Relaxed structures: CoNiB

In CoNiB, every Ni atom was replaced by Fe, Pd or Pt. Each began in the structure of CoNiB, and the atoms and the lattice relaxed within its symmetry.

CoPtB (Ima2), held on the lattice of CoNiB, relaxed in PBEsol (VASP):
{"group": "Ima2", "cell": {"a": 4.157, "b": 4.916, "c": 4.921}, "sites": [["B", "4a", 0, 0, 0.2633], ["Co", "4b", 0.25, 0.6712, 0.0745], ["Pt", "4b", 0.25, 0.1607, 0.9122]]}
